Relaxed structures: SrSnO3

In SrSnO3, one Sn atom in 6 was replaced by Al, V or In. All runs used one cell of 30 atoms, in which the atoms and the lattice relaxed.

Al substituting for Sn in SrSnO3 (R-3), 1 in 6, spin-polarized, relaxed in r2SCAN (VASP):
30
Lattice="2.7881 4.8291 0 2.7881 -4.8291 0 0 0 -16.0973" pbc="T T T"
Sr 2.788 -1.61 -15.431
O 3.955 0.351 -14.536
O 1.115 1.229 -14.536
O 3.295 3.249 -14.536
Al 0 0 -13.549
Sn 2.788 1.61 -13.283
O 1.565 0.241 -12.326
O 4.585 1.235 -12.326
O 2.214 3.354 -12.326
Sr 2.788 -1.61 -11.348
Sr 0 0 -10.274
O 3.835 -2.881 -9.278
O 1.164 -1.881 -9.278
O 3.365 -0.068 -9.278
Sn 2.788 1.61 -8.224
Sn 2.788 -1.61 -7.951
O 2.197 0.068 -6.9
O 4.419 1.869 -6.9
O 1.748 2.893 -6.9
Sr 0 0 -5.883
Sr 2.788 1.61 -4.837
O 3.381 -3.288 -3.824
O 1.038 -1.284 -3.824
O 3.945 -0.257 -3.824
Sn 2.788 -1.61 -2.772
Sn 0 0 -2.494
O 2.21 -3.148 -1.448
O 4.409 -1.341 -1.448
O 1.745 -0.34 -1.448
Sr 2.788 1.61 -0.481

Al substituting for Sn in SrSnO3 (R-3), 1 in 6, spin-polarized, relaxed in PBEsol (VASP):
30
Lattice="2.7858 4.8251 0 2.7858 -4.8251 0 0 0 -16.0163" pbc="T T T"
Sr 2.786 -1.608 -15.354
O 3.941 0.341 -14.475
O 1.111 1.242 -14.475
O 3.306 3.242 -14.475
Al 0 0 -13.482
Sn 2.786 1.608 -13.212
O 1.562 0.227 -12.254
O 4.594 1.239 -12.254
O 2.201 3.359 -12.254
Sr 2.786 -1.608 -11.29
Sr 0 0 -10.22
O 3.826 -2.88 -9.241
O 1.164 -1.873 -9.241
O 3.367 -0.072 -9.241
Sn 2.786 1.608 -8.186
Sn 2.786 -1.608 -7.903
O 2.193 0.072 -6.85
O 4.413 1.863 -6.85
O 1.751 2.89 -6.85
Sr 0 0 -5.857
Sr 2.786 1.608 -4.808
O 3.38 -3.29 -3.82
O 1.033 -1.282 -3.82
O 3.945 -0.253 -3.82
Sn 2.786 -1.608 -2.766
Sn 0 0 -2.479
O 2.202 -3.141 -1.432
O 4.405 -1.348 -1.432
O 1.75 -0.337 -1.432
Sr 2.786 1.608 -0.473

V substituting for Sn in SrSnO3 (R-3), 1 in 6, spin-polarized, relaxed in r2SCAN (VASP):
30
Lattice="2.7901 4.8326 0 2.7901 -4.8326 0 0 0 -16.1289" pbc="T T T"
Sr 2.79 -1.611 -15.491
O 3.959 0.372 -14.587
O 1.133 1.218 -14.587
O 3.278 3.242 -14.587
V 0 0 -13.584
Sn 2.79 1.611 -13.297
O 1.569 0.254 -12.327
O 4.576 1.232 -12.327
O 2.226 3.347 -12.327
Sr 2.79 -1.611 -11.339
Sr 0 0 -10.284
O 3.839 -2.881 -9.288
O 1.166 -1.884 -9.288
O 3.365 -0.068 -9.288
Sn 2.79 1.611 -8.235
Sn 2.79 -1.611 -7.958
O 2.199 0.068 -6.908
O 4.422 1.87 -6.908
O 1.75 2.895 -6.908
Sr 0 0 -5.895
Sr 2.79 1.611 -4.852
O 3.386 -3.292 -3.832
O 1.036 -1.287 -3.832
O 3.948 -0.254 -3.832
Sn 2.79 -1.611 -2.787
Sn 0 0 -2.503
O 2.215 -3.148 -1.458
O 4.409 -1.341 -1.458
O 1.746 -0.344 -1.458
Sr 2.79 1.611 -0.509

V substituting for Sn in SrSnO3 (R-3), 1 in 6, spin-polarized, relaxed in PBEsol (VASP):
30
Lattice="2.7878 4.8287 0 2.7878 -4.8287 0 0 0 -16.0132" pbc="T T T"
Sr 2.788 -1.61 -15.375
O 3.966 0.368 -14.492
O 1.124 1.21 -14.492
O 3.274 3.25 -14.492
V 0 0 -13.489
Sn 2.788 1.61 -13.192
O 1.553 0.246 -12.23
O 4.586 1.222 -12.23
O 2.224 3.36 -12.23
Sr 2.788 -1.61 -11.269
Sr 0 0 -10.208
O 3.833 -2.875 -9.242
O 1.169 -1.882 -9.242
O 3.361 -0.072 -9.242
Sn 2.788 1.61 -8.186
Sn 2.788 -1.61 -7.9
O 2.193 0.072 -6.848
O 4.417 1.863 -6.848
O 1.754 2.894 -6.848
Sr 0 0 -5.856
Sr 2.788 1.61 -4.813
O 3.386 -3.294 -3.816
O 1.03 -1.286 -3.816
O 3.947 -0.249 -3.816
Sn 2.788 -1.61 -2.77
Sn 0 0 -2.475
O 2.208 -3.141 -1.429
O 4.404 -1.346 -1.429
O 1.752 -0.342 -1.429
Sr 2.788 1.61 -0.496

In substituting for Sn in SrSnO3 (R-3), 1 in 6, spin-polarized, relaxed in r2SCAN (VASP):
30
Lattice="2.8218 4.8874 0 2.8218 -4.8874 0 0 0 -16.2163" pbc="T T T"
Sr 2.822 -1.629 -15.703
O 3.802 0.345 -14.706
O 1.219 1.423 -14.706
O 3.444 3.12 -14.706
In 0 0 -13.673
Sn 2.822 1.629 -13.362
O 1.676 0.305 -12.274
O 4.541 1.299 -12.274
O 2.248 3.283 -12.274
Sr 2.822 -1.629 -11.334
Sr 0 0 -10.282
O 3.871 -2.924 -9.28
O 1.176 -1.89 -9.28
O 3.419 -0.073 -9.28
Sn 2.822 1.629 -8.254
Sn 2.822 -1.629 -7.957
O 2.232 0.072 -6.924
O 4.465 1.897 -6.924
O 1.768 2.918 -6.924
Sr 0 0 -5.955
Sr 2.822 1.629 -4.879
O 3.415 -3.329 -3.894
O 1.053 -1.293 -3.894
O 3.998 -0.266 -3.894
Sn 2.822 -1.629 -2.862
Sn 0 0 -2.574
O 2.234 -3.188 -1.536
O 4.466 -1.359 -1.536
O 1.765 -0.34 -1.536
Sr 2.822 1.629 -0.563

In substituting for Sn in SrSnO3 (R-3), 1 in 6, spin-polarized, relaxed in PBEsol (VASP):
30
Lattice="2.8198 4.884 0 2.8198 -4.884 0 0 0 -16.1096" pbc="T T T"
Sr 2.82 -1.628 -15.592
O 3.795 0.343 -14.622
O 1.22 1.426 -14.622
O 3.445 3.115 -14.622
In 0 0 -13.59
Sn 2.82 1.628 -13.265
O 1.673 0.294 -12.185
O 4.549 1.302 -12.185
O 2.238 3.288 -12.185
Sr 2.82 -1.628 -11.265
Sr 0 0 -10.22
O 3.861 -2.925 -9.231
O 1.176 -1.881 -9.231
O 3.422 -0.078 -9.231
Sn 2.82 1.628 -8.205
Sn 2.82 -1.628 -7.898
O 2.228 0.076 -6.864
O 4.459 1.891 -6.864
O 1.772 2.916 -6.864
Sr 0 0 -5.92
Sr 2.82 1.628 -4.843
O 3.415 -3.331 -3.883
O 1.047 -1.292 -3.883
O 3.997 -0.261 -3.883
Sn 2.82 -1.628 -2.849
Sn 0 0 -2.55
O 2.228 -3.182 -1.513
O 4.461 -1.364 -1.513
O 1.77 -0.339 -1.513
Sr 2.82 1.628 -0.558
